Sn4GeS3Te2 (Cm)

The starting structure is that of Sn4GeSeTe4 (R3m), with Se replaced by S and half of the Te replaced by S in one ordered arrangement.

Method
PBEsol: plane-wave DFT, gave the structure
PET-MAD-S 1.6: machine-learned potential, relaxed for itself

Computing times, on virtual CPUs of a shared Intel Xeon (Granite Rapids) server
Method | k-points | One run
PBEsol | 7×7×7 | 2.8 min on 4 CPUs
HSE06 | 4×4×4 | 4 min on 6 CPUs
PET-MAD-S 1.6 | n/a | under 1 s on 1 CPU
One run is the wall time to compute the 10-atom cell from scratch, at fixed geometry with those k-points, plus any analysis of its bands, orbitals and charges, which differs between methods.

The relaxed crystal lies within 0.1 Å of the higher symmetry R3m. In a test of crystals so near a higher symmetry, about one in twenty had stopped over 1 meV per atom short of its minimum. The formation energy's elemental references include the S8 molecule.

Structure
The crystal is monoclinic, Cm (No. 8), with a = 7.203 Å, b = 4.158 Å, c = 17.240 Å, β = 98.0°. Its sites are S 2a (0.703, 0, 0.1110), 2a (0.099, 0, 0.2999), 2a (0.495, 0, 0.4889); Ge 2a (0.008, 0, 0.0207); Sn 2a (0.399, 0, 0.1950), 2a (0.795, 0, 0.3846), 2a (0.191, 0, 0.5729), 2a (0.602, 0, 0.8036); Te 2a (0.898, 0, 0.6954), 2a (0.309, 0, 0.9280). Ge has 3 S at 2.85 to 2.86 and 3 Te at 2.87 to 2.88 Å.

Stability
At 0 K, PET-MAD-S 1.6 finds no imaginary vibration in a supercell of 40 atoms.

Properties
Method | Formation energy (eV/atom) | Volume per atom (Å³) | Bulk modulus (GPa)
PBEsol | −0.340 | 25.56 | n/a
PET-MAD-S 1.6 | −0.302 | 27.70 | 29